Relaxed structures: RbSr2BiO5

In RbSr2BiO5, every Rb atom was replaced by Cs or Tl. Each began in the structure of RbSr2BiO5, and the atoms and the lattice relaxed within its symmetry.

RbSr2BiO5 (Immm), relaxed in PBEsol (VASP):
{"group": "Immm", "cell": {"a": 4.234, "b": 6.292, "c": 11.576}, "sites": [["Bi", "2c", 0, 0, 0.5], ["O", "2d", 0, 0.5, 0], ["O", "8l", 0, 0.2214, 0.3632], ["Rb", "2a", 0, 0, 0], ["Sr", "4j", 0, 0.5, 0.2217]]}

RbSr2BiO5 (Immm), relaxed in r2SCAN (VASP):
{"group": "Immm", "cell": {"a": 4.24, "b": 6.333, "c": 11.627}, "sites": [["Bi", "2c", 0, 0, 0.5], ["O", "2d", 0, 0.5, 0], ["O", "8l", 0, 0.2204, 0.3642], ["Rb", "2a", 0, 0, 0], ["Sr", "4j", 0, 0.5, 0.222]]}

RbSr2BiO5 (Immm), relaxed in LAK (VASP):
{"group": "Immm", "cell": {"a": 4.263, "b": 6.367, "c": 11.725}, "sites": [["Bi", "2c", 0, 0, 0.5], ["O", "2d", 0, 0.5, 0], ["O", "8l", 0, 0.2203, 0.3642], ["Rb", "2a", 0, 0, 0], ["Sr", "4j", 0, 0.5, 0.2226]]}

CsSr2BiO5 (Immm), relaxed in PBEsol (VASP):
{"group": "Immm", "cell": {"a": 4.271, "b": 6.412, "c": 11.491}, "sites": [["Bi", "2c", 0, 0, 0.5], ["Cs", "2a", 0, 0, 0], ["O", "2d", 0, 0.5, 0], ["O", "8l", 0, 0.2164, 0.3614], ["Sr", "4j", 0, 0.5, 0.2229]]}

CsSr2BiO5 (Immm), relaxed in LAK (VASP):
{"group": "Immm", "cell": {"a": 4.313, "b": 6.52, "c": 11.619}, "sites": [["Bi", "2c", 0, 0, 0.5], ["Cs", "2a", 0, 0, 0], ["O", "2d", 0, 0.5, 0], ["O", "8l", 0, 0.2144, 0.3621], ["Sr", "4j", 0, 0.5, 0.2238]]}

TlSr2BiO5 (Immm), unstable to distortion according to a learned potential, relaxed in PBEsol (VASP):
{"group": "Immm", "cell": {"a": 4.221, "b": 6.285, "c": 11.546}, "sites": [["Bi", "2c", 0, 0, 0.5], ["O", "2d", 0, 0.5, 0], ["O", "8l", 0, 0.2208, 0.3632], ["Sr", "4j", 0, 0.5, 0.2231], ["Tl", "2a", 0, 0, 0]]}

TlSr2BiO5 (Immm), unstable to distortion according to a learned potential, relaxed in r2SCAN (VASP):
{"group": "Immm", "cell": {"a": 4.23, "b": 6.335, "c": 11.59}, "sites": [["Bi", "2c", 0, 0, 0.5], ["O", "2d", 0, 0.5, 0], ["O", "8l", 0, 0.2196, 0.3642], ["Sr", "4j", 0, 0.5, 0.2235], ["Tl", "2a", 0, 0, 0]]}

TlSr2BiO5 (Immm), unstable to distortion according to a learned potential, relaxed in LAK (VASP):
{"group": "Immm", "cell": {"a": 4.264, "b": 6.407, "c": 11.671}, "sites": [["Bi", "2c", 0, 0, 0.5], ["O", "2d", 0, 0.5, 0], ["O", "8l", 0, 0.2182, 0.3638], ["Sr", "4j", 0, 0.5, 0.2242], ["Tl", "2a", 0, 0, 0]]}

CsSr2BiO5 (Immm), held on the lattice of RbSr2BiO5, relaxed in HSE06 (VASP):
{"group": "Immm", "cell": {"a": 4.229, "b": 6.33, "c": 11.573}, "sites": [["Bi", "2c", 0, 0, 0.5], ["Cs", "2a", 0, 0, 0], ["O", "2d", 0, 0.5, 0], ["O", "8l", 0, 0.2163, 0.3637], ["Sr", "4j", 0, 0.5, 0.2224]]}

CsSr2BiO5 (Immm), held on the lattice of RbSr2BiO5, relaxed in PBEsol (VASP):
{"group": "Immm", "cell": {"a": 4.234, "b": 6.292, "c": 11.576}, "sites": [["Bi", "2c", 0, 0, 0.5], ["Cs", "2a", 0, 0, 0], ["O", "2d", 0, 0.5, 0], ["O", "8l", 0, 0.219, 0.362], ["Sr", "4j", 0, 0.5, 0.2219]]}

CsSr2BiO5 (Immm), held on the lattice of RbSr2BiO5, relaxed in r2SCAN (VASP):
{"group": "Immm", "cell": {"a": 4.241, "b": 6.333, "c": 11.627}, "sites": [["Bi", "2c", 0, 0, 0.5], ["Cs", "2a", 0, 0, 0], ["O", "2d", 0, 0.5, 0], ["O", "8l", 0, 0.2176, 0.3629], ["Sr", "4j", 0, 0.5, 0.2222]]}

CsSr2BiO5 (Immm), held on the lattice of RbSr2BiO5, relaxed in LAK (VASP):
{"group": "Immm", "cell": {"a": 4.263, "b": 6.367, "c": 11.725}, "sites": [["Bi", "2c", 0, 0, 0.5], ["Cs", "2a", 0, 0, 0], ["O", "2d", 0, 0.5, 0], ["O", "8l", 0, 0.2175, 0.3629], ["Sr", "4j", 0, 0.5, 0.2227]]}
